Relaxed structures: WMoSSe3

In WMoSSe3, every Mo atom was replaced by Ti, Nb or Ta. Each began in the structure of WMoSSe3, and the atoms and the lattice relaxed within its symmetry.

WMoSSe3 (C2/m), relaxed in rev-vdW-DF2 (VASP):
{"group": "C2/m", "cell": {"a": 26.451, "b": 3.268, "c": 5.659, "beta": 101.91}, "sites": [["Mo", "4i", 0.127, 0.5, 0.9583], ["S", "4i", 0.186, 0.5, 0.347], ["Se", "4i", 0.0607, 0.5, 0.2255], ["Se", "4i", 0.062, 0, 0.7262], ["Se", "4i", 0.1924, 0, 0.8519], ["W", "4i", 0.127, 0, 0.4535]]}

WTiSSe3 (C2/m), relaxed in rev-vdW-DF2 (VASP):
{"group": "C2/m", "cell": {"a": 26.082, "b": 3.318, "c": 5.841, "beta": 102.46}, "sites": [["S", "4i", 0.1852, 0.5, 0.3462], ["Se", "4i", 0.0613, 0.5, 0.2263], ["Se", "4i", 0.0618, 0, 0.7246], ["Se", "4i", 0.193, 0, 0.8489], ["Ti", "4i", 0.1278, 0.5, 0.9501], ["W", "4i", 0.1272, 0, 0.4544]]}

WNbSSe3 (C2/m), relaxed in rev-vdW-DF2 (VASP):
{"group": "C2/m", "cell": {"a": 26.095, "b": 3.343, "c": 5.793, "beta": 102.1}, "sites": [["Nb", "4i", 0.1272, 0.5, 0.9537], ["S", "4i", 0.1858, 0.5, 0.3482], ["Se", "4i", 0.0602, 0.5, 0.2279], ["Se", "4i", 0.0605, 0, 0.72], ["Se", "4i", 0.1939, 0, 0.8449], ["W", "4i", 0.1269, 0, 0.4527]]}

WTaSSe3 (C2/m), relaxed in rev-vdW-DF2 (VASP):
{"group": "C2/m", "cell": {"a": 26.16, "b": 3.346, "c": 5.797, "beta": 102.26}, "sites": [["S", "4i", 0.1865, 0.5, 0.3532], ["Se", "4i", 0.0597, 0.5, 0.2302], ["Se", "4i", 0.0615, 0, 0.7238], ["Se", "4i", 0.1931, 0, 0.8479], ["Ta", "4i", 0.1274, 0.5, 0.9635], ["W", "4i", 0.1268, 0, 0.4505]]}
